Crystal record: Zr6PtSi2 (P-62m)

The starting structure is a calculated one from the Alexandria database (agm002356670).

How was it computed?
r2SCAN: meta-GGA DFT (our DFT code), gave the structure
HSE06: hybrid DFT (our DFT code), relaxed for itself

Computing times, on virtual CPUs of a shared AMD EPYC server
Method | k-points | One run
r2SCAN (our DFT code) | 5×5×9 | 47 s on 1 CPU
mBEEF (VASP) | 5×5×9 | not given
rSCAN (GPAW) | 5×5×9 | not given
HSE06 (our DFT code) | 5×5×9 | 59 s on 6 CPUs
One run is the wall time to compute the 9-atom cell from scratch, at fixed geometry with those k-points, plus any analysis of its bands, orbitals and charges, which differs between methods.

The resistivity is only the part that phonons cause in a perfect, ordered crystal, by the Boltzmann equation with harmonic phonons and no thermal expansion. In tests, half of 74 compounds measured 1.1 to 2 times r2SCAN's value, or 1.2 to 2.1 times PBEsol's, in part from their defects. A quarter measured more, carbides often several times as much, and a few about a third less than was computed. Spin-orbit coupling is left out, and can matter with Pt: in tests with Ta, W, Re, Ir and Pt, leaving it out put the resistivity 4 to 36% low. With a mean free path under about 3 nm a real metal's resistivity begins to saturate. That is left out, and may be why PBEsol puts titanium's and vanadium's about 25% high. Vanadium's is 60% high in r2SCAN, which makes its coupling too strong. The mean over directions is the inverse of the mean conductivity, and is near a polycrystal's value. HSE06 tends to make a metal's bands too wide and its moments too large, so a GGA is often nearer to measurement.

Where are the atoms?
The crystal is hexagonal (P-62m). Its primitive cell in fractional coordinates:
a, b, c = 7.581, 7.581, 3.624 Å; α, β, γ = 90°, 90°, 120°
Si 0.6667 0.3333 0.5
Si 0.3333 0.6667 0.5
Zr 0 0.5879 0
Zr 0.5879 0 0
Zr 0.4121 0.4121 0
Zr 0 0.2638 0.5
Zr 0.2638 0 0.5
Zr 0.7362 0.7362 0.5
Pt 0 0 0

What is known of its stability?
At 0 K, r2SCAN finds no imaginary vibration in a supercell of 144 atoms.

What does the calculation predict?
Formation energy (eV/atom): r2SCAN gives −0.759, HSE06 gives −0.778
Volume per atom (Å³): r2SCAN gives 20.04, HSE06 gives 19.89
Resistivity from phonons at 300 K (mean over directions), in μΩ cm: r2SCAN gives 77.6

It has no band gap in r2SCAN, and the states at the Fermi level are mainly Zr d. It has none in HSE06 either.